Relaxed structures: NbMn2Al

In NbMn2Al, the spins of the Mn atoms were started parallel, alternating in sign from one plane of Mn to the next, or absent. The atoms, the lattice and the sizes of the moments relaxed in each state.

NbMn2Al (Fm-3m), spins ferromagnetic, relaxed in PBE (GPAW):
{"group": "Fm-3m", "cell": {"a": 5.998}, "sites": [["Al", "4a", 0, 0, 0], ["Mn", "8c", 0.25, 0.25, 0.25], ["Nb", "4b", 0, 0, 0.5]]}

NbMn2Al (started in Fm-3m), spins alternating (110) planes, relaxed in PBE (GPAW):
{"group": "I4/mmm", "cell": {"a": 4.273, "c": 5.912}, "sites": [["Al", "2a", 0, 0, 0], ["Mn", "4d", 0, 0.5, 0.25], ["Nb", "2b", 0, 0, 0.5]]}

NbMn2Al (Fm-3m), spins alternating (111) planes, relaxed in PBE (GPAW):
{"group": "Fm-3m", "cell": {"a": 5.972}, "sites": [["Al", "4a", 0, 0, 0], ["Mn", "8c", 0.25, 0.25, 0.25], ["Nb", "4b", 0, 0, 0.5]]}

NbMn2Al (Fm-3m), no spin, relaxed in PBE (GPAW):
{"group": "Fm-3m", "cell": {"a": 5.972}, "sites": [["Al", "4a", 0, 0, 0], ["Mn", "8c", 0.25, 0.25, 0.25], ["Nb", "4b", 0, 0, 0.5]]}
